Relaxed structures: Fe

In pure Fe, one Fe atom in 32 was replaced by Ni or Zn. All runs used one cell of 32 atoms, in which the atoms and the lattice relaxed.

Ni substituting for Fe in Fe (Im-3m), 1 in 32, spin-polarized, relaxed in PBEsol:
{"group": "Fm-3m", "cell": {"a": 11.16}, "sites": [["Fe", "4b", 0, 0, 0.5], ["Fe", "8c", 0.25, 0.25, 0.25], ["Fe", "24d", 0, 0.25, 0.25], ["Fe", "24e", 0, 0, 0.2492], ["Fe", "32f", 0.125, 0.125, 0.375], ["Fe", "32f", 0.1256, 0.1256, 0.1256], ["Ni", "4a", 0, 0, 0]]}

Zn substituting for Fe in Fe (Im-3m), 1 in 32, spin-polarized, relaxed in PBEsol:
{"group": "Fm-3m", "cell": {"a": 11.166}, "sites": [["Fe", "4b", 0, 0, 0.5], ["Fe", "8c", 0.25, 0.25, 0.25], ["Fe", "24d", 0, 0.25, 0.25], ["Fe", "24e", 0, 0, 0.2482], ["Fe", "32f", 0.1247, 0.1247, 0.3753], ["Fe", "32f", 0.1271, 0.1271, 0.1271], ["Zn", "4a", 0, 0, 0]]}
